Crystal record: YSc3In2P2N4 (C2/m)

This crystal was built from YSc3In2N6 (C2/m; itself made from ScN by substitution) by replacing 33.3% of the N by P in an ordered pattern.

Method
The geometry is from PBEsol (GPAW, 850 eV cutoff) under symmetry constraints. Values from the machine-learned potential MACE-MPA-0 follow a separate relaxation.

Computing times, on virtual CPUs of a shared server
Method | k-points | One run
PBEsol (GPAW) | 8×8×5 | 17 min on 8 CPUs
MACE-MPA-0 | n/a | under 1 s on 1 CPU
One run is the wall time to compute the 12-atom cell from scratch, at fixed geometry with those k-points, plus any analysis of its bands, orbitals and charges, which differs between methods.

A machine-learned potential finds that this structure, once disturbed, distorts and gains at least 56 meV per atom. The density of states is a broadened average over interpolated bands, and can be 20% or more from the value at the Fermi level itself. The formation energy's elemental references include orthorhombic P.

Structure
The crystal is monoclinic (C2/m). Its primitive cell in fractional coordinates:
a, b, c = 6.051, 6.051, 6.559 Å; α, β, γ = 105.74°, 105.74°, 51.1°
P 0 0 0.5
P 0 0 0
N 0.6651 0.6651 0.838
N 0.3349 0.3349 0.162
N 0.6637 0.6637 0.3314
N 0.3363 0.3363 0.6686
Sc 0.1955 0.1955 0.8445
Sc 0.8045 0.8045 0.1555
Sc 0.5 0.5 0.5
Y 0.5 0.5 0
In 0.1956 0.1956 0.3456
In 0.8044 0.8044 0.6544

Properties
Formation energy (eV/atom): PBEsol gives −0.943, MACE-MPA-0 gives −0.906
Volume per atom (Å³): PBEsol gives 14.86, MACE-MPA-0 gives 15.09
Density of states within 0.4 eV of E_F (states/eV per atom): PBEsol gives 0.16

It has no band gap in PBEsol. Local-orbital LDA in the program SIESTA disagrees on the formation energy, giving −1.240 eV/atom.

Stability
At 0 K, MACE-MPA-0 finds it unstable, with imaginary vibration at the zone centre (down to 189i cm⁻¹).